C42H24N16S2 (P-1)

C42H24N16S2 was modelled from C42H24N16O2 (P-1) by replacing O by S.

Structure relaxed by r2SCAN+D3(BJ) in a DFT program. Relaxed separately: rVV10.

Computing times, on virtual CPUs of a shared AMD EPYC server
Method | k-points | One run
r2SCAN+D3(BJ) | 5×3×3 | 1.7 min on 4 CPUs
rVV10 | 5×3×3 | 76 s on 4 CPUs
r2SCAN+rVV10 | 5×3×3 | 62 s on 6 CPUs
HSE06+D3(BJ) | 5×3×3 | 6.2 min on 16 CPUs
One run is the wall time to compute the 84-atom cell from scratch, at fixed geometry with those k-points, plus any analysis of its bands, orbitals and charges, which differs between methods.

An atom moved by 0.8 Å as the cell relaxed, so its bonds may not be those that it was built with. The formation energy's elemental references include diamond-cubic C and the S8 molecule. The density of states is a broadened average over interpolated bands, and can be 20% or more from the value at the Fermi level itself.

The crystal is triclinic (P-1). Its primitive cell in POSCAR format:
C42H24N16S2
1.0
6.847 0.0398 -0.1436
0.0441 11.7246 0.4637
-1.5758 -0.0611 11.6109
H C N S
24 42 16 2
Direct
0.9512 0.3262 0.5303
0.0488 0.6738 0.4697
0.2839 0.0702 0.4237
0.7161 0.9298 0.5763
0.2679 0.2827 0.4434
0.7321 0.7173 0.5566
0.772 0.147 0.5727
0.228 0.853 0.4273
0.6814 0.7936 0.8419
0.3186 0.2064 0.1581
0.1502 0.7703 0.9986
0.8498 0.2297 0.0014
0.8387 0.9005 0.0045
0.1613 0.0995 0.9955
0.306 0.8784 0.1601
0.694 0.1216 0.8399
0.6831 0.4495 0.8412
0.3169 0.5505 0.1588
0.1558 0.4371 0.0024
0.8442 0.5629 0.9976
0.6315 0.4221 0.5747
0.3685 0.5779 0.4253
0.8519 0.5132 0.6495
0.1481 0.4868 0.3505
0.1622 0.2226 0.4677
0.8378 0.7774 0.5323
0.906 0.147 0.5352
0.094 0.853 0.4648
0.0147 0.0603 0.4995
0.9853 0.9397 0.5005
0.4017 0.6917 0.7164
0.5983 0.3083 0.2836
0.1172 0.6685 0.807
0.8828 0.3315 0.193
0.3094 0.7117 0.8131
0.6906 0.2883 0.1869
0.8697 0.0018 0.1968
0.1303 0.9982 0.8032
0.5721 0.9897 0.2798
0.4279 0.0103 0.7202
0.6752 0.9616 0.1895
0.3248 0.0384 0.8105
0.4023 0.7737 0.907
0.5977 0.2263 0.093
0.6003 0.812 0.9116
0.3997 0.188 0.0884
0.2999 0.7995 0.9999
0.7001 0.2005 0.0001
0.5854 0.8981 0.0955
0.4146 0.1019 0.9045
0.6886 0.8717 0.0029
0.3114 0.1283 0.9971
0.3872 0.8601 0.0904
0.6128 0.1399 0.9096
0.4111 0.3285 0.7308
0.5889 0.6715 0.2692
0.116 0.3314 0.8133
0.884 0.6686 0.1867
0.3126 0.3677 0.819
0.6874 0.6323 0.181
0.4056 0.4347 0.9088
0.5944 0.5653 0.0912
0.604 0.4717 0.9107
0.396 0.5283 0.0893
0.3054 0.4655 0.0013
0.6946 0.5345 0.9987
0.0017 0.2458 0.5144
0.9983 0.7542 0.4856
0.1729 0.1105 0.4581
0.8271 0.8895 0.5419
0.4738 0.6765 0.6349
0.5262 0.3235 0.3651
0.9601 0.63 0.7988
0.0399 0.37 0.2012
0.029 0.0366 0.2026
0.971 0.9634 0.7974
0.4859 0.0134 0.3535
0.5141 0.9866 0.6464
0.4889 0.2925 0.6582
0.5111 0.7075 0.3418
0.9549 0.2991 0.8061
0.0451 0.7009 0.1939
0.7822 0.4812 0.5416
0.2178 0.5188 0.4584

Property | Method and value
Formation energy (eV/atom) | r2SCAN+D3(BJ) gives 0.121, rVV10 gives 0.071
Volume per atom (Å³) | r2SCAN+D3(BJ) gives 11.07, rVV10 gives 11.13
Bulk modulus (GPa) | r2SCAN+D3(BJ) gives 14, rVV10 gives 15
Density of states within 0.4 eV of E_F (states/eV per atom) | r2SCAN+D3(BJ) gives 0.07, rVV10 gives 0.07

It has no band gap in r2SCAN+D3(BJ), and the states at the Fermi level are mainly C p and N p.

At 0 K, rVV10 finds no imaginary vibration at the zone centre. In r2SCAN+D3(BJ) it is unstable against its elements.